Relaxed structures: LuPdAl

A uniaxial stress strained LuPdAl along [001]. Positive strain is tensile. The atoms and the rest of the lattice relaxed, so that the only stress is the imposed one.

LuPdAl (Pnma), relaxed in r2SCAN:
{"group": "Pnma", "cell": {"a": 6.748, "b": 4.369, "c": 7.67}, "sites": [["Al", "4c", 0.1445, 0.25, 0.4387], ["Lu", "4c", 0.0301, 0.25, 0.8194], ["Pd", "4c", 0.2314, 0.75, 0.6193]]}

LuPdAl (Pnma), relaxed in HISS:
{"group": "Pnma", "cell": {"a": 6.749, "b": 4.401, "c": 7.688}, "sites": [["Al", "4c", 0.1428, 0.25, 0.4391], ["Lu", "4c", 0.0321, 0.25, 0.8197], ["Pd", "4c", 0.2312, 0.75, 0.6208]]}

LuPdAl (Pnma), -3% uniaxial strain along [001], relaxed in r2SCAN:
{"group": "Pnma", "cell": {"a": 6.832, "b": 4.417, "c": 7.441}, "sites": [["Al", "4c", 0.1493, 0.25, 0.435], ["Lu", "4c", 0.0258, 0.25, 0.8186], ["Pd", "4c", 0.2247, 0.75, 0.6136]]}

LuPdAl (Pnma), -3% uniaxial strain along [001], relaxed in PBEsol:
{"group": "Pnma", "cell": {"a": 6.783, "b": 4.39, "c": 7.401}, "sites": [["Al", "4c", 0.1505, 0.25, 0.4346], ["Lu", "4c", 0.0251, 0.25, 0.8187], ["Pd", "4c", 0.225, 0.75, 0.6125]]}

LuPdAl (Pnma), -3% uniaxial strain along [001], relaxed in HISS:
{"group": "Pnma", "cell": {"a": 6.836, "b": 4.446, "c": 7.458}, "sites": [["Al", "4c", 0.1475, 0.25, 0.4355], ["Lu", "4c", 0.0278, 0.25, 0.8189], ["Pd", "4c", 0.2247, 0.75, 0.615]]}

LuPdAl (Pnma), -3% uniaxial strain along [001], relaxed in HSE06:
{"group": "Pnma", "cell": {"a": 6.856, "b": 4.448, "c": 7.458}, "sites": [["Al", "4c", 0.1489, 0.25, 0.4349], ["Lu", "4c", 0.0273, 0.25, 0.8189], ["Pd", "4c", 0.2235, 0.75, 0.6142]]}

LuPdAl (Pnma), -1.5% uniaxial strain along [001], relaxed in r2SCAN:
{"group": "Pnma", "cell": {"a": 6.788, "b": 4.393, "c": 7.556}, "sites": [["Al", "4c", 0.1467, 0.25, 0.4369], ["Lu", "4c", 0.0279, 0.25, 0.819], ["Pd", "4c", 0.2283, 0.75, 0.6165]]}

LuPdAl (Pnma), -1.5% uniaxial strain along [001], relaxed in PBEsol:
{"group": "Pnma", "cell": {"a": 6.742, "b": 4.366, "c": 7.515}, "sites": [["Al", "4c", 0.1483, 0.25, 0.4364], ["Lu", "4c", 0.027, 0.25, 0.8191], ["Pd", "4c", 0.2285, 0.75, 0.6153]]}

LuPdAl (Pnma), -1.5% uniaxial strain along [001], relaxed in HISS:
{"group": "Pnma", "cell": {"a": 6.79, "b": 4.424, "c": 7.574}, "sites": [["Al", "4c", 0.145, 0.25, 0.4374], ["Lu", "4c", 0.0299, 0.25, 0.8193], ["Pd", "4c", 0.2282, 0.75, 0.618]]}

LuPdAl (Pnma), -1.5% uniaxial strain along [001], relaxed in HSE06:
{"group": "Pnma", "cell": {"a": 6.81, "b": 4.425, "c": 7.573}, "sites": [["Al", "4c", 0.1463, 0.25, 0.4369], ["Lu", "4c", 0.0293, 0.25, 0.8194], ["Pd", "4c", 0.2271, 0.75, 0.6173]]}

LuPdAl (Pnma), +1.5% uniaxial strain along [001], relaxed in r2SCAN:
{"group": "Pnma", "cell": {"a": 6.713, "b": 4.342, "c": 7.786}, "sites": [["Al", "4c", 0.1422, 0.25, 0.4404], ["Lu", "4c", 0.0325, 0.25, 0.82], ["Pd", "4c", 0.2343, 0.75, 0.6222]]}

LuPdAl (Pnma), +1.5% uniaxial strain along [001], relaxed in PBEsol:
{"group": "Pnma", "cell": {"a": 6.671, "b": 4.314, "c": 7.744}, "sites": [["Al", "4c", 0.1442, 0.25, 0.4395], ["Lu", "4c", 0.0315, 0.25, 0.8198], ["Pd", "4c", 0.2344, 0.75, 0.6207]]}

LuPdAl (Pnma), +1.5% uniaxial strain along [001], relaxed in HISS:
{"group": "Pnma", "cell": {"a": 6.712, "b": 4.376, "c": 7.804}, "sites": [["Al", "4c", 0.1406, 0.25, 0.4409], ["Lu", "4c", 0.0347, 0.25, 0.8202], ["Pd", "4c", 0.2342, 0.75, 0.6236]]}

LuPdAl (Pnma), +1.5% uniaxial strain along [001], relaxed in HSE06:
{"group": "Pnma", "cell": {"a": 6.734, "b": 4.376, "c": 7.804}, "sites": [["Al", "4c", 0.1419, 0.25, 0.4403], ["Lu", "4c", 0.0338, 0.25, 0.8203], ["Pd", "4c", 0.2331, 0.75, 0.6227]]}

LuPdAl (Pnma), +3% uniaxial strain along [001], relaxed in r2SCAN:
{"group": "Pnma", "cell": {"a": 6.685, "b": 4.315, "c": 7.901}, "sites": [["Al", "4c", 0.1401, 0.25, 0.4421], ["Lu", "4c", 0.0349, 0.25, 0.8208], ["Pd", "4c", 0.2365, 0.75, 0.625]]}

LuPdAl (Pnma), +3% uniaxial strain along [001], relaxed in PBEsol:
{"group": "Pnma", "cell": {"a": 6.646, "b": 4.287, "c": 7.858}, "sites": [["Al", "4c", 0.1421, 0.25, 0.4412], ["Lu", "4c", 0.0339, 0.25, 0.8205], ["Pd", "4c", 0.2366, 0.75, 0.6235]]}

LuPdAl (Pnma), +3% uniaxial strain along [001], relaxed in HISS:
{"group": "Pnma", "cell": {"a": 6.686, "b": 4.348, "c": 7.92}, "sites": [["Al", "4c", 0.1384, 0.25, 0.4426], ["Lu", "4c", 0.0371, 0.25, 0.8209], ["Pd", "4c", 0.2364, 0.75, 0.6264]]}

LuPdAl (Pnma), +3% uniaxial strain along [001], relaxed in HSE06:
{"group": "Pnma", "cell": {"a": 6.706, "b": 4.348, "c": 7.919}, "sites": [["Al", "4c", 0.1397, 0.25, 0.442], ["Lu", "4c", 0.0361, 0.25, 0.821], ["Pd", "4c", 0.2354, 0.75, 0.6254]]}

LuPdAl (Pnma), +3% uniaxial strain along [001], other dimensions held, relaxed in r2SCAN:
{"group": "Pnma", "cell": {"a": 6.748, "b": 4.368, "c": 7.901}, "sites": [["Al", "4c", 0.1411, 0.25, 0.4412], ["Lu", "4c", 0.034, 0.25, 0.8205], ["Pd", "4c", 0.2349, 0.75, 0.6237]]}

LuPdAl (Pnma), +3% uniaxial strain along [001], other dimensions held, relaxed in PBEsol:
{"group": "Pnma", "cell": {"a": 6.704, "b": 4.341, "c": 7.858}, "sites": [["Al", "4c", 0.1432, 0.25, 0.4403], ["Lu", "4c", 0.0329, 0.25, 0.8203], ["Pd", "4c", 0.235, 0.75, 0.6221]]}

LuPdAl (Pnma), +3% uniaxial strain along [001], other dimensions held, relaxed in HISS:
{"group": "Pnma", "cell": {"a": 6.749, "b": 4.401, "c": 7.92}, "sites": [["Al", "4c", 0.1394, 0.25, 0.4416], ["Lu", "4c", 0.0362, 0.25, 0.8206], ["Pd", "4c", 0.2347, 0.75, 0.6251]]}

LuPdAl (Pnma), +3% uniaxial strain along [001], other dimensions held, relaxed in HSE06:
{"group": "Pnma", "cell": {"a": 6.77, "b": 4.401, "c": 7.919}, "sites": [["Al", "4c", 0.1407, 0.25, 0.441], ["Lu", "4c", 0.0353, 0.25, 0.8207], ["Pd", "4c", 0.2337, 0.75, 0.6241]]}
